Trigonal W3TaSi2C6 from first principles

W3TaSi2C6 was built from W3MoSi2C6 (P3m1; itself made from SiC by substitution) by replacing Mo by Ta.

Method
r2SCAN: meta-GGA DFT (our DFT code), gave the structure
HSE06: hybrid DFT (our DFT code), relaxed for itself
PBEsol: plane-wave DFT (our DFT code), relaxed for itself

Computing times, on virtual CPUs of a shared AMD EPYC server
Method | k-points | One run
r2SCAN (our DFT code) | 12×12×2 | 68 s on 1 CPU
PBEsol (our DFT code) | 12×12×2 | 42 s on 1 CPU
r2SCAN (our DFT code, second run) | 12×12×2 | 52 s on 1 CPU
MS-B86bl (VASP) | 12×12×2 | not given
HSE06 (our DFT code) | 11×11×2 | 69 s on 4 CPUs
One run is the wall time to compute the 12-atom cell from scratch, at fixed geometry with those k-points, plus any analysis of its bands, orbitals and charges, which differs between methods.

The formation energy's elemental references include diamond-cubic C. HSE06 tends to make a metal's bands too wide and its moments too large, so a GGA is often nearer to measurement. The density of states is a broadened average over interpolated bands, and can be 20% or more from the value at the Fermi level itself.

Properties
Property | r2SCAN | HSE06 | PBEsol
Formation energy (eV/atom) | 0.248 | 0.364 | 0.317
Volume per atom (Å³) | 12.18 | 12.07 | 12.04
Density of states within 0.4 eV of E_F (states/eV per atom) | 0.45 | 0.37 | 0.47
Highest phonon at Γ (cm⁻¹) | 757 | n/a | 756

It has no band gap in r2SCAN. It has none in HSE06 either.

Stability
At 0 K, r2SCAN finds no imaginary vibration at the zone centre, though PBEsol finds it unstable against strain. In r2SCAN it is unstable against its elements.

Structure
data_W3TaSi2C6
_symmetry_space_group_name_H-M 'P3m1'
_symmetry_Int_Tables_number 156
_cell_length_a 3.156
_cell_length_b 3.156
_cell_length_c 16.946
_cell_angle_alpha 90
_cell_angle_beta 90
_cell_angle_gamma 120
loop_
_atom_site_label
_atom_site_fract_x
_atom_site_fract_y
_atom_site_fract_z
C1 0 0 0.8781
C2 0 0 0.3833
C3 0.3333 0.6667 0.7085
C4 0.6667 0.3333 0.2042
C5 0.6667 0.3333 0.5309
C6 0.3333 0.6667 0.0579
Si1 0.3333 0.6667 0.1713
Si2 0 0 0.4983
Ta1 0 0 0.0009
W1 0.3333 0.6667 0.8276
W2 0.6667 0.3333 0.3292
W3 0.6667 0.3333 0.6559